Relaxed structures: V4Cr2Mn3

Films of V4Cr2Mn3 were cut with (0001), (10-10), (11-20) or (10-11) faces. Each has the bulk's composition, and bare surfaces. Indices refer to the conventional cell of the ordered crystal (P-3m1). The in-plane lattice was held at the bulk's, and all atoms relaxed.

The (0001) surface of V4Cr2Mn3 (P-3m1), 14.9 Å film, relaxed in r2SCAN:
18
Lattice="4.0328 0 0 -2.0164 3.4925 0 0 0 27.1164" pbc="T T F"
Mn 2.016 1.164 6.789
V 0 0 7.377
Cr 0 2.328 8.073
V 2.016 1.164 8.973
Mn 0 0 9.819
V 0 2.328 10.658
Cr 2.016 1.164 11.546
V 0 0 12.297
Mn 0 2.328 13.185
Mn 2.016 1.164 13.932
V 0 0 14.82
Cr 0 2.328 15.571
V 2.016 1.164 16.458
Mn 0 0 17.297
V 0 2.328 18.143
Cr 2.016 1.164 19.044
V 0 0 19.739
Mn 0 2.328 20.327

The (0001) surface of V4Cr2Mn3 (P-3m1), 14.9 Å film, relaxed in PBEsol:
18
Lattice="4.0119 0 0 -2.006 3.4744 0 0 0 27.1164" pbc="T T F"
Mn 2.006 1.158 6.843
V 0 0 7.412
Cr 0 2.316 8.104
V 2.006 1.158 9.015
Mn 0 0 9.845
V 0 2.316 10.676
Cr 2.006 1.158 11.554
V 0 0 12.314
Mn 0 2.316 13.183
Mn 2.006 1.158 13.933
V 0 0 14.803
Cr 0 2.316 15.562
V 2.006 1.158 16.44
Mn 0 0 17.272
V 0 2.316 18.102
Cr 2.006 1.158 19.012
V 0 0 19.704
Mn 0 2.316 20.273

The (10-10) surface of V4Cr2Mn3 (P-3m1), 13.9 Å film, relaxed in r2SCAN:
36
Lattice="4.0328 0 0 0 7.4883 0 0 0 25.7397" pbc="T T F"
Cr 0 1.663 6.608
V 0 6.613 6.606
Mn 0 4.018 6.717
V 2.016 2.434 7.618
V 2.016 4.989 7.592
Mn 2.016 7.46 7.65
V 0 0.874 8.777
Mn 0 3.378 8.783
Cr 0 5.813 8.767
Mn 2.016 4.137 9.935
Cr 2.016 1.73 9.966
V 2.016 6.661 9.951
Mn 0 -0.001 11.141
V 0 2.476 11.145
V 0 5.012 11.135
V 2.016 0.83 12.29
Mn 2.016 3.363 12.305
Cr 2.016 5.764 12.281
Mn 0 4.125 13.435
V 0 6.659 13.45
Cr 0 1.724 13.459
Mn 2.016 0.001 14.599
V 2.016 2.476 14.605
V 2.016 5.013 14.595
V 0 0.827 15.789
Mn 0 3.351 15.805
Cr 0 5.758 15.773
Cr 2.016 1.676 16.973
Mn 2.016 4.11 16.957
V 2.016 6.615 16.962
Mn 0 0.028 18.09
V 0 2.499 18.147
V 0 5.054 18.122
Mn 2.016 3.471 19.023
V 2.016 0.875 19.134
Cr 2.016 5.826 19.132

The (10-10) surface of V4Cr2Mn3 (P-3m1), 13.9 Å film, relaxed in PBEsol:
36
Lattice="4.0119 0 0 0 7.4336 0 0 0 25.7397" pbc="T T F"
Cr 0 1.645 6.648
V 0 6.575 6.633
Mn 0 3.996 6.745
V 2.006 2.424 7.639
V 2.006 4.955 7.609
Mn 2.006 7.407 7.674
V 0 0.867 8.808
Mn 0 3.35 8.807
Cr 0 5.779 8.79
Mn 2.006 4.118 9.948
Cr 2.006 1.715 9.985
V 2.006 6.613 9.963
Mn 0 0.001 11.149
V 0 4.974 11.14
V 0 2.469 11.154
V 2.006 0.825 12.292
Mn 2.006 3.333 12.305
Cr 2.006 5.729 12.284
Mn 0 4.1 13.435
V 0 6.609 13.448
Cr 0 1.704 13.456
V 2.006 2.46 14.599
V 2.006 4.965 14.586
Mn 2.006 7.432 14.591
V 0 0.82 15.777
Mn 0 3.315 15.792
Cr 0 5.719 15.755
Cr 2.006 1.655 16.95
Mn 2.006 4.083 16.932
V 2.006 6.567 16.932
Mn 0 0.027 18.065
V 0 2.478 18.13
V 0 5.01 18.101
Mn 2.006 3.438 18.995
V 2.006 0.858 19.106
Cr 2.006 5.789 19.092

The (11-20) surface of V4Cr2Mn3 (P-3m1), 8.0 Å film, relaxed in r2SCAN:
36
Lattice="7.4883 0 0 0 6.985 0 0 0 19.0179" pbc="T T F"
Cr 5.732 1.128 6.547
V 0.827 1.184 6.491
V 2.457 3.485 6.488
V 5.031 3.5 6.488
V 6.661 5.801 6.491
Cr 1.756 5.857 6.547
Mn 3.374 1.157 6.633
Mn 0 3.492 6.641
Mn 4.115 5.828 6.633
Mn 0 0 8.472
V 5.023 0.001 8.499
Cr 1.713 2.332 8.494
Mn 4.128 2.347 8.472
V 6.654 2.324 8.49
Mn 3.36 4.638 8.472
V 0.834 4.661 8.49
Cr 5.776 4.653 8.494
V 2.465 6.984 8.499
Mn 3.36 1.146 10.546
V 0.834 1.168 10.528
Cr 5.776 1.161 10.523
Mn 0 3.492 10.546
V 2.465 3.491 10.519
V 5.023 3.493 10.519
Cr 1.713 5.824 10.523
Mn 4.128 5.839 10.546
V 6.654 5.817 10.528
Mn 0 0 12.377
Mn 4.115 2.336 12.385
Mn 3.374 4.649 12.385
V 5.031 0.007 12.529
V 6.661 2.309 12.527
Cr 1.756 2.365 12.471
Cr 5.732 4.62 12.471
V 0.827 4.676 12.527
V 2.457 6.978 12.529

The (11-20) surface of V4Cr2Mn3 (P-3m1), 8.0 Å film, relaxed in PBEsol:
36
Lattice="7.4336 0 0 0 6.9489 0 0 0 19.0179" pbc="T T F"
V 0.82 1.174 6.5
V 2.446 3.463 6.501
V 4.987 3.486 6.501
V 6.614 5.775 6.5
Cr 5.701 1.127 6.573
Mn 3.339 1.156 6.642
Cr 1.733 5.822 6.573
Mn 4.095 5.793 6.642
Mn 0 3.474 6.654
Mn 0 0 8.481
V 2.452 0.003 8.503
Cr 1.696 2.317 8.502
Mn 4.102 2.337 8.486
V 6.606 2.312 8.496
V 0.828 4.637 8.496
Mn 3.332 4.612 8.486
Cr 5.738 4.632 8.502
V 4.982 6.946 8.503
Mn 3.332 1.138 10.532
V 0.828 1.162 10.522
Cr 5.738 1.157 10.516
Mn 0 3.474 10.537
V 2.452 3.477 10.515
V 4.982 3.472 10.515
Cr 1.696 5.791 10.516
Mn 4.102 5.811 10.532
V 6.606 5.787 10.522
Mn 0 0 12.364
Cr 1.733 2.347 12.445
Mn 4.095 2.319 12.376
Mn 3.339 4.63 12.376
Cr 5.701 4.602 12.445
V 4.987 0.012 12.517
V 6.614 2.301 12.518
V 0.82 4.648 12.518
V 2.446 6.937 12.517

The (10-11) surface of V4Cr2Mn3 (P-3m1), 12.6 Å film, relaxed in r2SCAN:
36
Lattice="4.0328 0 0 -2.0164 8.2627 0 0 0 25.2021" pbc="T T F"
Cr 0 7.061 6.723
V 2.016 3.772 6.967
V 0 0.305 7.218
Mn 0 5.063 7.671
Mn 2.016 1.508 7.917
Mn 2.016 6.265 8.166
V 0 2.738 8.454
V 0 7.522 8.881
Cr 2.016 4.017 9.205
Cr 0 0.431 9.6
V 0 5.212 9.994
V 2.016 1.734 10.309
Mn 2.016 6.513 10.657
Mn 0 2.965 11.021
Mn 0 7.681 11.399
V 2.016 4.219 11.722
V 0 0.728 12.055
Cr 0 5.507 12.414
Cr 2.016 1.9 12.788
V 2.016 6.679 13.147
V 0 3.188 13.48
Mn 0 7.989 13.803
Mn 2.016 4.442 14.181
Mn 0 0.894 14.545
V 0 5.673 14.893
V 2.016 2.195 15.208
Cr 2.016 6.976 15.602
Cr 0 3.39 15.997
V 0 8.148 16.321
V 2.016 4.669 16.748
Mn 0 1.142 17.037
Mn 0 5.899 17.285
Mn 2.016 2.345 17.531
V 2.016 7.102 17.984
V 0 3.635 18.235
Cr 2.016 0.346 18.479

The (10-11) surface of V4Cr2Mn3 (P-3m1), 12.6 Å film, relaxed in PBEsol:
36
Lattice="4.0119 0 0 -2.006 8.2055 0 0 0 25.2021" pbc="T T F"
Cr 0 7.032 6.771
V 2.006 3.753 7.005
V 0 0.3 7.246
Mn 0 5.008 7.7
Mn 2.006 1.489 7.944
Mn 2.006 6.218 8.173
V 0 2.71 8.48
V 0 7.463 8.92
Cr 2.006 3.978 9.235
Cr 0 0.426 9.622
V 0 5.171 10.002
V 2.006 1.717 10.326
Mn 2.006 6.457 10.666
Mn 0 2.94 11.027
Mn 0 7.63 11.403
V 2.006 4.188 11.725
V 0 0.715 12.067
Cr 0 5.462 12.417
Cr 2.006 1.894 12.785
V 2.006 6.64 13.135
V 0 3.168 13.477
Mn 0 7.931 13.799
Mn 2.006 4.416 14.175
Mn 0 0.899 14.536
V 0 5.639 14.876
V 2.006 2.185 15.2
Cr 2.006 6.93 15.58
Cr 0 3.378 15.967
V 0 8.098 16.282
V 2.006 4.646 16.723
Mn 0 1.138 17.029
Mn 0 5.867 17.258
Mn 2.006 2.348 17.502
V 2.006 7.056 17.956
V 0 3.602 18.197
Cr 2.006 0.324 18.431
